Crystal record: Mg5Ag6Ga (Immm)

Mg5Ag6Ga was derived from Mg5Ag6In (Immm) by replacing In by Ga.

r2SCAN: meta-GGA DFT (our DFT code), gave the structure
HSE06: hybrid DFT (our DFT code), relaxed for itself
PBEsol: plane-wave DFT (our DFT code), relaxed for itself
PET-MAD-S 1.6: machine-learned potential, relaxed for itself

Computing times, on virtual CPUs of a shared Intel Xeon server
Method | k-points | One run
r2SCAN (our DFT code) | 7×7×7 | 3.7 min on 1 CPU
PBEsol (our DFT code) | 7×7×7 | 2.2 min on 1 CPU
MS0 (VASP) | 7×7×7 | not given
HSE06 (our DFT code) | 7×7×7 | 80 s on 16 CPUs
HISS (our DFT code) | 7×7×7 | 80 s on 16 CPUs
PET-MAD-S 1.6 | n/a | under 1 s on 1 CPU
One run is the wall time to compute the 12-atom cell from scratch, at fixed geometry with those k-points, plus any analysis of its bands, orbitals and charges, which differs between methods.

HSE06 tends to make a metal's bands too wide and its moments too large, so a GGA is often nearer to measurement. The density of states is a broadened average over interpolated bands, and can be 20% or more from the value at the Fermi level itself.

Property | r2SCAN | HSE06 | PBEsol | PET-MAD-S 1.6
Formation energy (eV/atom) | −0.177 | −0.204 | −0.223 | −0.187
Volume per atom (Å³) | 17.68 | 18.06 | 17.36 | 17.64
Bulk modulus (GPa) | 74 | n/a | 76 | 70
Density of states within 0.4 eV of E_F (states/eV per atom) | 0.25 | 0.24 | 0.26 | n/a
Shear modulus (GPa) | 29 | n/a | 29 | 28
Debye temperature from elasticity (K) | 270 | n/a | 268 | 266
Highest phonon at Γ (cm⁻¹) | n/a | n/a | 259 | 256

It has no band gap in r2SCAN. It has none in HSE06 or HISS either.

At 0 K, PBEsol finds no imaginary vibration at the zone centre.

data_Mg5Ag6Ga
_symmetry_space_group_name_H-M 'Immm'
_symmetry_Int_Tables_number 71
_cell_length_a 4.639
_cell_length_b 6.541
_cell_length_c 13.984
_cell_angle_alpha 90
_cell_angle_beta 90
_cell_angle_gamma 90
loop_
_atom_site_label
_atom_site_fract_x
_atom_site_fract_y
_atom_site_fract_z
Mg1 0 0 0
Mg2 0 0 0.3275
Mg3 0.5 0 0.1658
Ag1 0 0.2389 0.5
Ag2 0 0.2561 0.1623
Ga1 0 0.5 0